Relaxed structures: TiWNiCu

The amount of Zr in TiWNiCu was varied, by putting it in place of one Ti atom in cells of 32 and 16 atoms. In each cell the atoms and the lattice relaxed.

TiWNiCu (P4mm), spin-polarized, relaxed in PBEsol:
{"group": "P4mm", "cell": {"a": 2.645, "c": 7.552}, "sites": [["Cu", "1b", 0.5, 0.5, 0.2497], ["Ni", "1b", 0.5, 0.5, 0.7502], ["Ti", "1a", 0, 0, 0.5073], ["W", "1a", 0, 0, 0.9929]]}

TiWNiCu (P4mm), spin-polarized, relaxed in HISS (doubtful):
{"group": "P4mm", "cell": {"a": 2.679, "c": 7.571}, "sites": [["Cu", "1b", 0.5, 0.5, 0.2486], ["Ni", "1b", 0.5, 0.5, 0.7494], ["Ti", "1a", 0, 0, 0.51], ["W", "1a", 0, 0, 0.992]]}

TiWNiCu (P4mm), spin-polarized, relaxed in HSE06 (doubtful):
{"group": "P4mm", "cell": {"a": 2.683, "c": 7.582}, "sites": [["Cu", "1b", 0.5, 0.5, 0.249], ["Ni", "1b", 0.5, 0.5, 0.7492], ["Ti", "1a", 0, 0, 0.5096], ["W", "1a", 0, 0, 0.9922]]}

Zr substituting for Ti in TiWNiCu (P4mm), 12.5% Zr, spin-polarized, relaxed in PBEsol:
{"group": "I4mm", "cell": {"a": 7.518, "c": 15.138}, "sites": [["Cu", "8d", 0, 0.2493, 0.6239], ["Cu", "8d", 0, 0.2554, 0.1236], ["Ni", "8d", 0, 0.2488, 0.8761], ["Ni", "8d", 0, 0.2546, 0.3767], ["Ti", "2a", 0, 0, 0.7529], ["Ti", "4b", 0, 0.5, 0.2537], ["Ti", "8c", 0.2442, 0.2442, 0.7538], ["W", "2a", 0, 0, 0.4955], ["W", "2a", 0, 0, 0.9973], ["W", "4b", 0, 0.5, 0.496], ["W", "8c", 0.2499, 0.2499, 0.9966], ["Zr", "2a", 0, 0, 0.2524]]}

Zr substituting for Ti in TiWNiCu (P4mm), 25% Zr, spin-polarized, relaxed in PBEsol:
{"group": "I4mm", "cell": {"a": 5.345, "c": 15.141}, "sites": [["Cu", "8c", 0.2437, 0.2437, 0.3773], ["Ni", "8c", 0.2441, 0.2441, 0.1223], ["Ti", "2a", 0, 0, 0.2463], ["Ti", "4b", 0, 0.5, 0.2466], ["W", "2a", 0, 0, 0.0002], ["W", "2a", 0, 0, 0.5072], ["W", "4b", 0, 0.5, 0.0037], ["Zr", "2a", 0, 0, 0.7475]]}

Zr substituting for Ti in TiWNiCu (P4mm), 25% Zr, spin-polarized, relaxed in HISS (doubtful):
{"group": "I4mm", "cell": {"a": 5.408, "c": 15.316}, "sites": [["Cu", "8c", 0.2456, 0.2456, 0.3781], ["Ni", "8c", 0.246, 0.246, 0.1226], ["Ti", "2a", 0, 0, 0.2396], ["Ti", "4b", 0, 0.5, 0.2515], ["W", "2a", 0, 0, 0.5026], ["W", "2a", 0, 0, 0.9971], ["W", "4b", 0, 0.5, 0.0077], ["Zr", "2a", 0, 0, 0.7396]]}

Zr substituting for Ti in TiWNiCu (P4mm), 25% Zr, spin-polarized, relaxed in HSE06 (doubtful):
{"group": "I4mm", "cell": {"a": 5.416, "c": 15.248}, "sites": [["Cu", "8c", 0.2449, 0.2449, 0.3774], ["Ni", "8c", 0.2447, 0.2447, 0.1233], ["Ti", "2a", 0, 0, 0.2391], ["Ti", "4b", 0, 0.5, 0.2516], ["W", "2a", 0, 0, 0.503], ["W", "2a", 0, 0, 0.9971], ["W", "4b", 0, 0.5, 0.007], ["Zr", "2a", 0, 0, 0.7406]]}
